Relaxed structures: NbC

The amount of Si in NbC was varied, by putting it in place of one C atom in cells of 32, 16 and 8 atoms. In each cell the atoms and the lattice relaxed.

Si substituting for C in NbC (Fm-3m), 6.25% Si, relaxed in PBEsol (Quantum ESPRESSO):
{"group": "Im-3m", "cell": {"a": 8.987}, "sites": [["C", "6b", 0, 0, 0.5], ["C", "24h", 0, 0.2503, 0.2503], ["Nb", "8c", 0.25, 0.25, 0.25], ["Nb", "12d", 0, 0.25, 0.5], ["Nb", "12e", 0, 0, 0.2681], ["Si", "2a", 0, 0, 0]]}

Si substituting for C in NbC (Fm-3m), 12.5% Si, relaxed in PBEsol (Quantum ESPRESSO):
{"group": "Fm-3m", "cell": {"a": 9.082}, "sites": [["C", "4a", 0, 0, 0], ["C", "24d", 0, 0.25, 0.25], ["Nb", "8c", 0.25, 0.25, 0.25], ["Nb", "24e", 0, 0, 0.2328], ["Si", "4b", 0, 0, 0.5]]}

Si substituting for C in NbC (Fm-3m), 25% Si, relaxed in PBEsol (Quantum ESPRESSO):
{"group": "Pm-3m", "cell": {"a": 4.626}, "sites": [["C", "3d", 0, 0, 0.5], ["Nb", "1a", 0, 0, 0], ["Nb", "3c", 0, 0.5, 0.5], ["Si", "1b", 0.5, 0.5, 0.5]]}
